Relaxed structures: TaMoS3Se

A uniaxial stress strained TaMoS3Se along [11-20]. Positive strain is tensile. Indices refer to the conventional cell of the ordered crystal (P-3m1). The atoms and the rest of the lattice relaxed, so that the only stress is the imposed one.

TaMoS3Se (P-3m1), -1.2% uniaxial strain along [11-20], relaxed in PBE+D3(BJ) (VASP):
{"group": "C2/m", "cell": {"a": 5.662, "b": 3.219, "c": 24.37, "beta": 90.07}, "sites": [["Mo", "4i", 0.1671, 0.5, 0.8775], ["S", "4i", 0.1642, 0.5, 0.5575], ["S", "4i", 0.1651, 0.5, 0.0595], ["S", "4i", 0.1658, 0.5, 0.1854], ["Se", "4i", 0.1649, 0.5, 0.694], ["Ta", "4i", 0.1677, 0.5, 0.3786]]}

TaMoS3Se (P-3m1), +1.2% uniaxial strain along [11-20], relaxed in PBE+D3(BJ) (VASP):
{"group": "C2/m", "cell": {"a": 5.623, "b": 3.297, "c": 24.308, "beta": 90.06}, "sites": [["Mo", "4i", 0.1663, 0.5, 0.1224], ["S", "4i", 0.1677, 0.5, 0.8148], ["S", "4i", 0.1682, 0.5, 0.9403], ["S", "4i", 0.1689, 0.5, 0.4422], ["Se", "4i", 0.1683, 0.5, 0.3062], ["Ta", "4i", 0.1658, 0.5, 0.6214]]}

TaMoS3Se (P-3m1), +2.4% uniaxial strain along [11-20], relaxed in PBE+D3(BJ) (VASP):
{"group": "C2/m", "cell": {"a": 5.601, "b": 3.336, "c": 24.28, "beta": 90.14}, "sites": [["Mo", "4i", 0.1648, 0.5, 0.1223], ["S", "4i", 0.1697, 0.5, 0.815], ["S", "4i", 0.171, 0.5, 0.9403], ["S", "4i", 0.1732, 0.5, 0.4421], ["Se", "4i", 0.172, 0.5, 0.3064], ["Ta", "4i", 0.1629, 0.5, 0.6214]]}

TaMoS3Se (P-3m1), +2.4% uniaxial strain along [11-20], other dimensions held, relaxed in PBE+D3(BJ) (VASP):
{"group": "C2/m", "cell": {"a": 5.643, "b": 3.336, "c": 24.34, "beta": 90.0}, "sites": [["Mo", "4i", 0.1647, 0.5, 0.8776], ["S", "4i", 0.1695, 0.5, 0.5582], ["S", "4i", 0.1699, 0.5, 0.1848], ["S", "4i", 0.1699, 0.5, 0.06], ["Se", "4i", 0.1694, 0.5, 0.6933], ["Ta", "4i", 0.1656, 0.5, 0.3786]]}
